Relaxed structures: RuCo3Si8

Biaxial strain was applied to RuCo3Si8 in the (001) plane. Positive strain is tensile. Indices refer to the conventional cell of the ordered crystal (Cmmm). On the cubic axes of the simpler crystal in which Co and Ru aren't told apart, (001) is of the type {110}. The atoms and the rest of the lattice relaxed, so that the only stress is the imposed one.

RuCo3Si8 (Cmmm), -0.75% biaxial strain in the (001) plane, relaxed in PBEsol (VASP):
{"group": "Cmmm", "cell": {"a": 7.52, "b": 10.862, "c": 3.814}, "sites": [["Co", "2a", 0, 0, 0], ["Co", "4f", 0.25, 0.25, 0.5], ["Ru", "2b", 0, 0.5, 0], ["Si", "4j", 0, 0.1232, 0.5], ["Si", "4j", 0, 0.3656, 0.5], ["Si", "8p", 0.2407, 0.1313, 0]]}

RuCo3Si8 (Cmmm), -1.5% biaxial strain in the (001) plane, relaxed in PBEsol (VASP):
{"group": "Cmmm", "cell": {"a": 7.463, "b": 10.78, "c": 3.846}, "sites": [["Co", "2a", 0, 0, 0], ["Co", "4f", 0.25, 0.25, 0.5], ["Ru", "2b", 0, 0.5, 0], ["Si", "4j", 0, 0.1221, 0.5], ["Si", "4j", 0, 0.3672, 0.5], ["Si", "8p", 0.2404, 0.1324, 0]]}

RuCo3Si8 (Cmmm), -2.25% biaxial strain in the (001) plane, relaxed in PBEsol (VASP):
{"group": "Cmmm", "cell": {"a": 7.406, "b": 10.698, "c": 3.874}, "sites": [["Co", "2a", 0, 0, 0], ["Co", "4f", 0.25, 0.25, 0.5], ["Ru", "2b", 0, 0.5, 0], ["Si", "4j", 0, 0.1212, 0.5], ["Si", "4j", 0, 0.3688, 0.5], ["Si", "8p", 0.2401, 0.1333, 0]]}

RuCo3Si8 (Cmmm), -2.25% biaxial strain in the (001) plane, other dimensions held, relaxed in PBEsol (VASP):
{"group": "Cmmm", "cell": {"a": 7.406, "b": 10.698, "c": 3.782}, "sites": [["Co", "2a", 0, 0, 0], ["Co", "4f", 0.25, 0.25, 0.5], ["Ru", "2b", 0, 0.5, 0], ["Si", "4j", 0, 0.1225, 0.5], ["Si", "4j", 0, 0.3661, 0.5], ["Si", "8p", 0.2402, 0.1318, 0]]}
